Triclinic Hf4Co2NiPt from first principles

Hf4Co2NiPt was built from Hf2CoNi (P21/m) by making a 2 + 2 superlattice of Ni and Pt (010) planes (on the ordered crystal's own axes).

How was it computed?
The geometry is from r2SCAN (VASP, 450 eV cutoff) under symmetry constraints. Values from the machine-learned potential MACE-MPA-0 follow a separate relaxation.

Computing times, on virtual CPUs of a shared Intel Xeon server
Method | k-points | One run
r2SCAN (VASP) | 7×6×4 | not given
MACE-MPA-0 | n/a | under 1 s on 1 CPU
PBEsol+DMFT (w2dynamics) | 8×6×4 | 27 min on 16 CPUs
One run is the wall time to compute the 16-atom cell from scratch, at fixed geometry with those k-points, plus any analysis of its bands, orbitals and charges, which differs between methods. DMFT's k-points and times are for primitive cells, which can have fewer atoms, and one run covers its bands and all the iterations of its loop.

The properties listed below are for a state with no moment on Co or Ni. The density of states is a broadened average over interpolated bands, and can be 20% or more from the value at the Fermi level itself.

Where are the atoms?
The crystal is triclinic (P-1). Its primitive cell in extended XYZ format, in Å:
16
Lattice="1.6195 -4.9142 -0.0119 -6.4577 0.0233 -0.0022 -0.0028 -0.0211 -8.2583" pbc="T T T"
Co -3.99 -1.588 -5.23
Co -4.079 -1.569 -1.001
Co -0.762 -3.343 -7.272
Co -0.851 -3.324 -3.043
Pt -0.872 -1.611 -5.151
Pt -3.969 -3.301 -3.121
Ni -0.764 -1.625 -1.039
Ni -4.077 -3.287 -7.233
Hf -2.398 -3.944 -5.284
Hf -2.386 -3.826 -0.95
Hf -2.455 -1.086 -7.323
Hf -2.443 -0.968 -2.989
Hf 0.785 -3.819 -5.212
Hf 0.78 -3.822 -1.008
Hf -5.621 -1.09 -7.265
Hf -5.626 -1.093 -3.06

What is known of its stability?
At 0 K, MACE-MPA-0 finds no imaginary vibration in a supercell of 64 atoms.

What does the calculation predict?
Property | r2SCAN | MACE-MPA-0
Formation energy (eV/atom) | −0.578 | −0.629
Volume per atom (Å³) | 16.36 | 16.80
Bulk modulus (GPa) | n/a | 147
Density of states within 0.4 eV of E_F (states/eV per atom) | 0.69 | n/a

It has no band gap in r2SCAN. Dynamical mean-field theory (PBEsol+DMFT in w2dynamics; U = 7.3 eV and J = 0.88 eV on Co d; U = 8.5 eV and J = 0.93 eV on Ni d) describes the paramagnet at 600 K. Such results depend on U and J. The paramagnet is a Fermi liquid. It has a mass enhancement of 1.1 and no large unscreened d moment.